Relaxed structures: BaScAgS2Se

In BaScAgS2Se, one Ag atom in 6 was replaced by Mg, Co or Cd. All runs used one cell of 36 atoms, in which the atoms and the lattice relaxed.

BaScAgS2Se (Cmcm), relaxed in r2SCAN:
{"group": "Cmcm", "cell": {"a": 4.048, "b": 13.876, "c": 10.272}, "sites": [["Ag", "4c", 0, 0.4636, 0.25], ["Ba", "4c", 0, 0.2434, 0.75], ["S", "8f", 0, 0.3745, 0.0429], ["Sc", "4a", 0, 0, 0], ["Se", "4c", 0, 0.0797, 0.25]]}

Mg substituting for Ag in BaScAgS2Se (Cmcm), 1 in 6, relaxed in r2SCAN:
{"group": "Amm2", "cell": {"a": 10.26, "b": 12.156, "c": 13.932}, "sites": [["Ag", "2b", 0.5, 0, 0.8669], ["Ag", "4d", 0, 0.1687, 0.2993], ["Ag", "4e", 0.5, 0.1709, 0.3661], ["Ba", "2a", 0, 0, 0.0971], ["Ba", "2b", 0.5, 0, 0.5695], ["Ba", "4d", 0, 0.1686, 0.5892], ["Ba", "4e", 0.5, 0.1645, 0.0749], ["Mg", "2a", 0, 0, 0.8091], ["S", "4c", 0.1905, 0, 0.7126], ["S", "4c", 0.2946, 0, 0.9577], ["S", "8f", 0.2057, 0.1661, 0.2076], ["S", "8f", 0.2951, 0.1672, 0.4589], ["Sc", "4c", 0.2495, 0, 0.3315], ["Sc", "8f", 0.2561, 0.1725, 0.8343], ["Se", "2a", 0, 0, 0.413], ["Se", "2b", 0.5, 0, 0.2547], ["Se", "4d", 0, 0.1634, 0.9129], ["Se", "4e", 0.5, 0.1648, 0.7492]]}

Mg substituting for Ag in BaScAgS2Se (Cmcm), 1 in 6, relaxed in PBEsol:
{"group": "Amm2", "cell": {"a": 10.081, "b": 11.991, "c": 13.76}, "sites": [["Ag", "2b", 0.5, 0, 0.8644], ["Ag", "4d", 0, 0.1689, 0.3011], ["Ag", "4e", 0.5, 0.17, 0.3646], ["Ba", "2a", 0, 0, 0.099], ["Ba", "2b", 0.5, 0, 0.5687], ["Ba", "4d", 0, 0.1683, 0.5916], ["Ba", "4e", 0.5, 0.1645, 0.0725], ["Mg", "2a", 0, 0, 0.81], ["S", "4c", 0.1928, 0, 0.7113], ["S", "4c", 0.2947, 0, 0.958], ["S", "8f", 0.2054, 0.166, 0.2066], ["S", "8f", 0.2954, 0.1669, 0.4598], ["Sc", "4c", 0.2495, 0, 0.3317], ["Sc", "8f", 0.2563, 0.1729, 0.8342], ["Se", "2a", 0, 0, 0.4152], ["Se", "2b", 0.5, 0, 0.2519], ["Se", "4d", 0, 0.1643, 0.916], ["Se", "4e", 0.5, 0.1656, 0.7472]]}

Mg substituting for Ag in BaScAgS2Se (Cmcm), 1 in 6, relaxed in r2SCAN+rVV10:
{"group": "Amm2", "cell": {"a": 10.188, "b": 12.112, "c": 13.825}, "sites": [["Ag", "2b", 0.5, 0, 0.8675], ["Ag", "4d", 0, 0.1684, 0.2986], ["Ag", "4e", 0.5, 0.1708, 0.3672], ["Ba", "2a", 0, 0, 0.0964], ["Ba", "2b", 0.5, 0, 0.5704], ["Ba", "4d", 0, 0.1689, 0.5887], ["Ba", "4e", 0.5, 0.1644, 0.0753], ["Mg", "2a", 0, 0, 0.8074], ["S", "4c", 0.1922, 0, 0.7109], ["S", "4c", 0.2934, 0, 0.9589], ["S", "8f", 0.2068, 0.166, 0.2063], ["S", "8f", 0.2939, 0.1672, 0.4604], ["Sc", "4c", 0.2495, 0, 0.3318], ["Sc", "8f", 0.2559, 0.1725, 0.8343], ["Se", "2a", 0, 0, 0.4129], ["Se", "2b", 0.5, 0, 0.2553], ["Se", "4d", 0, 0.1633, 0.9122], ["Se", "4e", 0.5, 0.165, 0.7496]]}

Co substituting for Ag in BaScAgS2Se (Cmcm), 1 in 6, spin-polarized, relaxed in r2SCAN:
{"group": "Amm2", "cell": {"a": 10.203, "b": 12.084, "c": 13.91}, "sites": [["Ag", "2b", 0.5, 0, 0.8694], ["Ag", "4d", 0, 0.1726, 0.3011], ["Ag", "4e", 0.5, 0.1727, 0.3668], ["Ba", "2a", 0, 0, 0.0957], ["Ba", "2b", 0.5, 0, 0.5698], ["Ba", "4d", 0, 0.1688, 0.5878], ["Ba", "4e", 0.5, 0.1662, 0.077], ["Co", "2a", 0, 0, 0.804], ["S", "4c", 0.186, 0, 0.7127], ["S", "4c", 0.2937, 0, 0.9597], ["S", "8f", 0.2058, 0.1668, 0.208], ["S", "8f", 0.2927, 0.167, 0.4584], ["Sc", "4c", 0.2499, 0, 0.3329], ["Sc", "8f", 0.247, 0.1639, 0.8328], ["Se", "2a", 0, 0, 0.4117], ["Se", "2b", 0.5, 0, 0.2553], ["Se", "4d", 0, 0.1559, 0.9113], ["Se", "4e", 0.5, 0.1629, 0.7494]]}

Co substituting for Ag in BaScAgS2Se (Cmcm), 1 in 6, spin-polarized, relaxed in PBEsol:
{"group": "Amm2", "cell": {"a": 10.038, "b": 11.918, "c": 13.689}, "sites": [["Ag", "2b", 0.5, 0, 0.868], ["Ag", "4d", 0, 0.1738, 0.3034], ["Ag", "4e", 0.5, 0.169, 0.3675], ["Ba", "2a", 0, 0, 0.0999], ["Ba", "2b", 0.5, 0, 0.5724], ["Ba", "4d", 0, 0.1725, 0.5853], ["Ba", "4e", 0.5, 0.1668, 0.0751], ["Co", "2a", 0, 0, 0.7958], ["S", "4c", 0.1892, 0, 0.7118], ["S", "4c", 0.2939, 0, 0.9618], ["S", "8f", 0.2053, 0.167, 0.2069], ["S", "8f", 0.2922, 0.1667, 0.4606], ["Sc", "4c", 0.2507, 0, 0.3336], ["Sc", "8f", 0.2465, 0.162, 0.833], ["Se", "2a", 0, 0, 0.4135], ["Se", "2b", 0.5, 0, 0.2523], ["Se", "4d", 0, 0.1506, 0.9098], ["Se", "4e", 0.5, 0.165, 0.7498]]}

Co substituting for Ag in BaScAgS2Se (Cmcm), 1 in 6, spin-polarized, relaxed in r2SCAN+rVV10:
{"group": "Amm2", "cell": {"a": 10.136, "b": 12.034, "c": 13.807}, "sites": [["Ag", "2b", 0.5, 0, 0.8702], ["Ag", "4d", 0, 0.1729, 0.3004], ["Ag", "4e", 0.5, 0.1724, 0.3677], ["Ba", "2a", 0, 0, 0.0956], ["Ba", "2b", 0.5, 0, 0.5705], ["Ba", "4d", 0, 0.1689, 0.5873], ["Ba", "4e", 0.5, 0.1661, 0.0772], ["Co", "2a", 0, 0, 0.8028], ["S", "4c", 0.1873, 0, 0.7111], ["S", "4c", 0.2928, 0, 0.9611], ["S", "8f", 0.2069, 0.1668, 0.2068], ["S", "8f", 0.2917, 0.1671, 0.4597], ["Sc", "4c", 0.2499, 0, 0.3329], ["Sc", "8f", 0.2473, 0.164, 0.8327], ["Se", "2a", 0, 0, 0.4112], ["Se", "2b", 0.5, 0, 0.2555], ["Se", "4d", 0, 0.1556, 0.9111], ["Se", "4e", 0.5, 0.163, 0.7499]]}

Cd substituting for Ag in BaScAgS2Se (Cmcm), 1 in 6, relaxed in r2SCAN:
{"group": "Amm2", "cell": {"a": 10.283, "b": 12.18, "c": 13.943}, "sites": [["Ag", "2b", 0.5, 0, 0.8665], ["Ag", "4d", 0, 0.1652, 0.2984], ["Ag", "4e", 0.5, 0.1694, 0.366], ["Ba", "2a", 0, 0, 0.0947], ["Ba", "2b", 0.5, 0, 0.5704], ["Ba", "4d", 0, 0.1673, 0.592], ["Ba", "4e", 0.5, 0.1647, 0.0744], ["Cd", "2a", 0, 0, 0.8082], ["S", "4c", 0.199, 0, 0.7085], ["S", "4c", 0.2943, 0, 0.9568], ["S", "8f", 0.2057, 0.1662, 0.2079], ["S", "8f", 0.2958, 0.1669, 0.4588], ["Sc", "4c", 0.2497, 0, 0.3321], ["Sc", "8f", 0.2564, 0.1734, 0.8344], ["Se", "2a", 0, 0, 0.4148], ["Se", "2b", 0.5, 0, 0.2538], ["Se", "4d", 0, 0.1693, 0.9153], ["Se", "4e", 0.5, 0.1658, 0.75]]}

Cd substituting for Ag in BaScAgS2Se (Cmcm), 1 in 6, relaxed in PBEsol:
{"group": "Amm2", "cell": {"a": 10.1, "b": 12.006, "c": 13.769}, "sites": [["Ag", "2b", 0.5, 0, 0.8646], ["Ag", "4d", 0, 0.1651, 0.3004], ["Ag", "4e", 0.5, 0.1693, 0.3643], ["Ba", "2a", 0, 0, 0.0965], ["Ba", "2b", 0.5, 0, 0.5684], ["Ba", "4d", 0, 0.1672, 0.5945], ["Ba", "4e", 0.5, 0.1648, 0.0723], ["Cd", "2a", 0, 0, 0.8092], ["S", "4c", 0.2004, 0, 0.7078], ["S", "4c", 0.2945, 0, 0.9577], ["S", "8f", 0.2052, 0.1661, 0.2069], ["S", "8f", 0.2961, 0.1666, 0.4597], ["Sc", "4c", 0.2496, 0, 0.3321], ["Sc", "8f", 0.2563, 0.1732, 0.8344], ["Se", "2a", 0, 0, 0.4174], ["Se", "2b", 0.5, 0, 0.2513], ["Se", "4d", 0, 0.1699, 0.9179], ["Se", "4e", 0.5, 0.1658, 0.7476]]}

Cd substituting for Ag in BaScAgS2Se (Cmcm), 1 in 6, relaxed in r2SCAN+rVV10:
{"group": "Amm2", "cell": {"a": 10.208, "b": 12.131, "c": 13.834}, "sites": [["Ag", "2b", 0.5, 0, 0.8674], ["Ag", "4d", 0, 0.1649, 0.2975], ["Ag", "4e", 0.5, 0.1695, 0.3671], ["Ba", "2a", 0, 0, 0.094], ["Ba", "2b", 0.5, 0, 0.571], ["Ba", "4d", 0, 0.1675, 0.5916], ["Ba", "4e", 0.5, 0.1647, 0.0749], ["Cd", "2a", 0, 0, 0.8068], ["S", "4c", 0.2006, 0, 0.7071], ["S", "4c", 0.2929, 0, 0.9582], ["S", "8f", 0.2068, 0.1661, 0.2065], ["S", "8f", 0.2945, 0.1668, 0.4603], ["Sc", "4c", 0.2497, 0, 0.3322], ["Sc", "8f", 0.2561, 0.1733, 0.8344], ["Se", "2a", 0, 0, 0.4147], ["Se", "2b", 0.5, 0, 0.2544], ["Se", "4d", 0, 0.1694, 0.9146], ["Se", "4e", 0.5, 0.1657, 0.7503]]}
